Computed properties of Ag4Cd2SiGeS8 (Pm)

This crystal was derived from Ag2CdSiS4 (Pmn21) by replacing 50% of the Si by Ge in an ordered pattern.

VASP relaxed the cell in r2SCAN, with PBE PAW potentials (Si, S, Ge_d, Ag, Cd), a 500 eV cutoff, Gaussian smearing of 0.02 eV. That geometry also served for the hybrid HSE06 (VASP). A copy was also relaxed with PBEsol (VASP).

Computing times, on virtual CPUs of a shared Intel Xeon server
Method | k-points | One run
r2SCAN (VASP) | 3×4×4 | not given
PBEsol (VASP) | 3×4×4 | not given
rSCAN (GPAW) | 3×4×4 | 21 min on 8 CPUs
OFR2 (VASP) | 3×4×4 | not given
HSE06 (VASP) | 2×2×2 | not given
CAM-B3LYP (VASP) | 2×2×2 | not given
One run is the wall time to compute the 16-atom cell from scratch, at fixed geometry with those k-points, plus any analysis of its bands, orbitals and charges, which differs between methods.

The formation energy's elemental references include the S8 molecule. Optical values are for the mean permittivity over polarisations, from direct transitions, broadened by 0.1 eV or more, and lack excitons, local fields and phonons. They have a k-mesh of their own (4×6×6), which can leave them a few per cent off. For HSE06 they come from the transitions of r2SCAN, all moved by the difference between the direct gaps, which can jump by a few tenths of an eV where that gap changes its k-point or its bands. The onset of absorption is not the band gap. In tests on known crystals, it was typically 23% too low in PBEsol and 8% too low in r2SCAN, but 9% too high with the hybrid HSE06.

Property | r2SCAN | HSE06 | PBEsol
Band gap (eV) | 1.28 | 2.04 | 0.81
Formation energy (eV/atom) | −0.513 | n/a | −0.407
Volume per atom (Å³) | 22.60 | n/a | 21.89
Onset of strong absorption (10 per μm), in eV | 3.12 | 3.52 | 2.52

In r2SCAN the gap is direct; the valence edge is mainly S p and Ag d. CAM-B3LYP typically makes a semiconductor's gap 2.5 eV too wide. The hybrid CAM-B3LYP in the program VASP disagrees on the band gap, giving 4.82 eV.

At 0 K, the machine-learned potential PET-OMAD-S+D3(BJ) finds no imaginary vibration in a supercell of 64 atoms.

The crystal is monoclinic, Pm (No. 6), with a = 6.632 Å, b = 7.721 Å, c = 7.062 Å, β = 90.2°. Its sites are Ge 1a (0.016, 0, 0.675); Si 1b (0.519, 1/2, 0.324); S 1a (0.132, 0, 0.381), 1b (0.635, 1/2, 0.605), 1a (0.681, 0, 0.684), 1b (0.198, 1/2, 0.320), 2c (0.124, 0.233, 0.833), 2c (0.621, 0.276, 0.173); Ag 2c (0.999, 0.246, 0.174), 2c (0.502, 0.265, 0.827); Cd 1a (0.519, 0, 0.359), 1b (0.021, 1/2, 0.637).